Relaxed structures: Sn2PtSSe5

The amount of As in Sn2PtSSe5 was varied, by putting it in place of one Se atom (site 2 of 3) in cells of 27, 18 and 9 atoms. In each cell the atoms and the lattice relaxed.

Sn2PtSSe5 (Cm), relaxed in PBE+D3(BJ) (VASP):
{"group": "Cm", "cell": {"a": 6.514, "b": 11.313, "c": 5.808, "beta": 91.39}, "sites": [["Pt", "2a", 0.1704, 0.5, 0.9981], ["S", "2a", 0.4703, 0.5, 0.765], ["Se", "2a", 0.3641, 0, 0.2529], ["Se", "4b", 0.007, 0.3447, 0.737], ["Se", "4b", 0.327, 0.3441, 0.2591], ["Sn", "4b", 0.1636, 0.1652, 0.9959]]}

Sn2PtSSe5 (Cm), relaxed in LDA (Quantum ESPRESSO):
{"group": "Cm", "cell": {"a": 6.456, "b": 11.207, "c": 5.697, "beta": 91.61}, "sites": [["Pt", "2a", 0.1703, 0.5, 0.9982], ["S", "2a", 0.4682, 0.5, 0.7638], ["Se", "2a", 0.3659, 0, 0.2541], ["Se", "4b", 0.007, 0.3453, 0.7352], ["Se", "4b", 0.3271, 0.3445, 0.2608], ["Sn", "4b", 0.1637, 0.1653, 0.9959]]}

As substituting for Se (site 2 of 3) in Sn2PtSSe5 (Cm), 6.67% As, relaxed in PBE+D3(BJ) (VASP):
27
Lattice="3.2366 -5.7254 5.5882 3.2309 5.678 5.5449 -6.6076 -0.0194 5.6219" pbc="T T T"
S 0.156 0.018 1.341
Se 1.078 -1.797 4.086
Se 1.112 1.752 4.075
Se -2.422 -0.044 4.183
Sn 2.179 -3.846 5.545
Pt 2.114 -0.025 5.555
Sn -1.124 1.854 5.599
Sn 2.166 3.792 5.579
Sn -1.141 -1.9 5.74
Pt -4.448 -0.022 5.652
S 0.166 0.006 6.944
Se 3.169 -1.803 7.031
Se -0.055 -3.996 7.096
Se 3.109 1.724 7.084
Se -3.405 1.774 7.094
Se -0.123 3.909 7.059
As -3.426 -1.731 7.202
Se -2.23 -3.933 9.621
Se 1.079 -1.832 9.654
Se 4.107 -0.066 9.667
Se -2.445 -0.012 9.716
Se 1.06 1.753 9.709
Se -2.196 3.875 9.722
Sn -1.171 -1.943 11.142
Pt 2.075 -0.056 11.15
Sn -1.15 1.857 11.309
S 0.086 -0.11 12.505

As substituting for Se (site 2 of 3) in Sn2PtSSe5 (Cm), 10% As, relaxed in PBE+D3(BJ) (VASP):
18
Lattice="-6.587 -0.0054 0.0089 3.2973 5.7318 -0.0722 0.0468 0.1393 -10.9326" pbc="T T T"
Sn 2.259 4.009 -10.877
Pt -4.373 0.162 -10.85
Sn -1.023 2.052 -10.847
S -6.36 0.146 -9.521
Se -3.309 1.928 -9.381
As -0.045 4.168 -9.441
Se -2.065 3.962 -7.084
Se 0.945 5.722 -7.072
Se -5.399 1.825 -7.006
Pt -1.093 5.762 -5.598
Sn -1.041 1.935 -5.508
Sn -4.345 3.861 -5.526
S -3.082 5.769 -4.246
Se -0.056 4.014 -4.061
Se -3.344 1.812 -4.029
Se -5.439 1.841 -1.468
Se -2.151 3.969 -1.451
Se -2.371 0.052 -1.378

As substituting for Se (site 2 of 3) in Sn2PtSSe5 (Cm), 20% As, relaxed in PBE+D3(BJ) (VASP):
9
Lattice="-0.0367 0.1362 -5.2324 -6.6534 -0.0028 -0.0676 -3.3255 5.7866 -0.175" pbc="T T T"
Sn -7.755 2.039 -5.3
Sn -4.463 4.005 -5.297
S -6.501 0.123 -3.977
As -6.801 4.195 -3.914
Se -3.436 1.905 -3.83
Se -8.787 3.961 -1.659
Se -5.721 5.749 -1.654
Se -5.484 1.849 -1.59
Pt -7.784 5.771 -0.221

As substituting for Se (site 2 of 3) in Sn2PtSSe5 (Cm), 20% As, relaxed in LDA (Quantum ESPRESSO):
9
Lattice="-0.0313 0.1347 -5.1424 -6.5995 -0.0015 -0.06 -3.2995 5.7405 -0.1682" pbc="T T T"
Sn -7.689 2.027 -5.2
Sn -4.424 3.972 -5.2
S -6.437 0.124 -3.897
Se -3.406 1.886 -3.754
As -6.743 4.164 -3.832
Se -5.433 1.824 -1.56
Se -8.712 3.937 -1.632
Se -5.684 5.704 -1.627
Pt -7.723 5.73 -0.211

As substituting for Se (site 2 of 3) in Sn2PtSSe5 (Cm), 20% As, relaxed in r2SCAN+rVV10 (VASP):
9
Lattice="-0.045 0.1503 -5.4812 -6.6145 -0.0091 -0.0818 -3.3006 5.7413 -0.2055" pbc="T T T"
Pt -7.775 5.871 -5.74
Sn -7.722 2.028 -5.57
Sn -4.439 3.99 -5.582
S -6.484 0.134 -4.232
As -6.762 4.173 -4.214
Se -3.425 1.913 -4.096
Se -8.734 3.917 -1.684
Se -5.67 5.71 -1.687
Se -5.451 1.819 -1.6
